Relaxed structures: Cd2SSe

One point defect at a time was put into Cd2SSe: S vacancy (site 1 of 3); S interstitial. The perfect cell has 36 atoms. Its lattice was held, and the atoms relaxed.

Cd2SSe (Cm), relaxed in r2SCAN (VASP):
{"group": "Cm", "cell": {"a": 15.69, "b": 4.255, "c": 10.12, "beta": 105.28}, "sites": [["Cd", "2a", 0.0554, 0.5, 0.1208], ["Cd", "2a", 0.1169, 0.5, 0.717], ["Cd", "2a", 0.2219, 0, 0.4433], ["Cd", "2a", 0.2787, 0, 0.0659], ["Cd", "2a", 0.3862, 0.5, 0.772], ["Cd", "2a", 0.4419, 0.5, 0.3805], ["S", "2a", 0.0702, 0, 0.267], ["S", "2a", 0.2378, 0.5, 0.5899], ["S", "2a", 0.3478, 0, 0.3228], ["Se", "2a", 0.0152, 0, 0.6475], ["Se", "2a", 0.1796, 0.5, 0.9876], ["Se", "2a", 0.4023, 0, 0.9317]]}

A neutral S vacancy (site 1 of 3) in Cd2SSe (Cm), 36-atom cell, relaxed in r2SCAN (VASP):
35
Lattice="7.845 -6.3825 -0.0084 7.845 6.3825 -0.0084 -2.6558 0 9.7648" pbc="T T T"
Cd 12.074 -2.127 0.609
Cd 12.074 2.127 0.609
Cd 4.191 0 0.659
Cd 8.342 -4.29 1.127
Cd 8.48 0 1.143
Cd 8.342 4.29 1.127
S 8.226 -2.131 2.602
S 0.362 0 2.646
S 8.226 2.131 2.602
S 4.586 -4.244 3.177
S 4.588 0 3.178
S 4.586 4.244 3.177
Cd 5.926 -2.115 3.801
Cd 13.768 0 3.786
Cd 5.926 2.115 3.801
Cd 10.136 -2.4 4.23
Cd 10.136 2.4 4.23
Cd 2.296 0 4.359
S 2.147 -2.078 5.871
S 2.147 2.078 5.871
Se 6.521 -1.983 6.363
Se -1.729 0 6.415
Se 6.521 1.983 6.363
Cd 8.432 0 6.783
Cd 7.64 -4.284 7.012
Cd 7.64 4.284 7.012
Cd 11.256 0 7.173
Cd 4.131 -2.114 7.576
Cd 4.131 2.114 7.576
Se 3.832 -4.32 9.005
Se 3.832 4.32 9.005
Se 3.853 0 9.143
Se 8.089 0 9.576
Se 0.182 -2.125 9.665
Se 0.182 2.125 9.665

A neutral S vacancy (site 1 of 3) in Cd2SSe (Cm), 36-atom cell, relaxed in PBEsol (Quantum ESPRESSO):
35
Lattice="7.7818 -6.3274 -0.0112 7.7818 6.3274 -0.0112 -2.638 0 9.6847" pbc="T T T"
Cd 11.973 -2.102 0.613
Cd 11.973 2.102 0.613
Cd 4.154 0 0.652
Cd 8.288 -4.242 1.128
Cd 8.414 0 1.122
Cd 8.288 4.242 1.128
S 8.161 -2.101 2.584
S 0.36 0 2.617
S 8.161 2.101 2.584
S 4.548 0 3.147
S 4.531 -4.221 3.159
S 4.531 4.221 3.159
Cd 13.661 0 3.741
Cd 5.866 -2.106 3.751
Cd 5.866 2.106 3.751
Cd 10.035 -2.26 4.266
Cd 2.277 0 4.315
Cd 10.035 2.26 4.266
S 2.127 -2.075 5.809
S 2.127 2.075 5.809
Se 6.466 -1.959 6.298
Se 6.466 1.959 6.298
Se -1.712 0 6.364
Cd 8.365 0 6.687
Cd 7.59 -4.24 6.941
Cd 7.59 4.24 6.941
Cd 11.201 0 7.125
Cd 4.083 -2.095 7.5
Cd 4.083 2.095 7.5
Se 3.798 -4.285 8.93
Se 3.798 4.285 8.93
Se 3.816 0 9.058
Se 8.025 0 9.451
Se 0.179 -2.112 9.578
Se 0.179 2.112 9.578

A neutral S interstitial in Cd2SSe (Cm), 36-atom cell, relaxed in r2SCAN (VASP):
37
Lattice="7.845 -6.3825 -0.0084 7.845 6.3825 -0.0084 -2.6558 0 9.7648" pbc="T T T"
Cd 12.068 -2.127 0.649
Cd 12.065 2.07 0.587
Cd 4.318 -0.051 0.664
Cd 8.477 -4.457 1.037
Cd 8.575 0.378 1.088
Cd 8.444 4.384 1.109
S 7.31 -2.447 2.014
S 8.225 2.374 2.614
S 0.397 0.004 2.652
S 12.216 1.884 3.109
S 4.689 4.18 3.135
S 8.445 -1.131 3.155
S 4.542 -0.027 3.183
Cd 13.77 -0.039 3.711
Cd 5.961 2.023 3.706
Cd 5.489 -2.333 3.798
Cd 10.379 -2.13 4.434
Cd 2.281 0.005 4.368
Cd 10.019 2.109 4.392
S 2.233 -2.117 5.802
S 10.067 0.018 5.832
S 2.177 2.135 5.78
Se 6.335 -2.2 6.278
Se -1.422 -0.039 6.319
Se 6.402 2.108 6.306
Cd 7.766 -0.075 6.87
Cd 7.783 -4.272 7.003
Cd 7.833 4.221 6.991
Cd 11.925 -0.04 7.522
Cd 4.045 2.115 7.519
Cd 4.056 -2.124 7.623
Se 3.838 -4.321 9.04
Se 3.938 0.044 9.117
Se 3.861 4.238 9.085
Se 8.097 -0.051 9.508
Se 0.265 -2.136 9.634
Se 0.289 2.082 9.642

A neutral S interstitial in Cd2SSe (Cm), 36-atom cell, relaxed in PBEsol (Quantum ESPRESSO):
37
Lattice="7.7818 -6.3274 -0.0112 7.7818 6.3274 -0.0112 -2.638 0 9.6847" pbc="T T T"
Cd 11.971 -2.118 0.642
Cd 11.963 2.05 0.575
Cd 4.291 -0.055 0.657
Cd 8.411 -4.416 1.04
Cd 8.535 0.372 1.092
Cd 8.374 4.353 1.101
S 7.238 -2.4 1.948
S 0.391 0.006 2.642
S 8.156 2.355 2.591
S 12.112 1.856 3.075
S 4.653 4.134 3.109
S 8.364 -1.106 3.155
S 4.506 -0.036 3.156
Cd 5.452 -2.329 3.739
Cd 13.655 -0.047 3.679
Cd 5.913 1.993 3.674
Cd 2.267 0.005 4.336
Cd 10.293 -2.123 4.384
Cd 9.937 2.098 4.352
S 2.16 2.114 5.738
S 2.21 -2.098 5.757
S 9.978 0.016 5.765
Se 6.282 -2.182 6.205
Se -1.425 -0.035 6.274
Se 6.342 2.094 6.253
Cd 7.696 -0.072 6.795
Cd 7.718 -4.233 6.941
Cd 7.765 4.189 6.931
Cd 11.81 -0.027 7.458
Cd 4.007 2.093 7.466
Cd 4.027 -2.095 7.55
Se 3.806 -4.265 8.972
Se 3.826 4.208 9.009
Se 3.921 0.04 9.056
Se 8.036 -0.058 9.413
Se 0.255 -2.117 9.555
Se 0.283 2.055 9.561
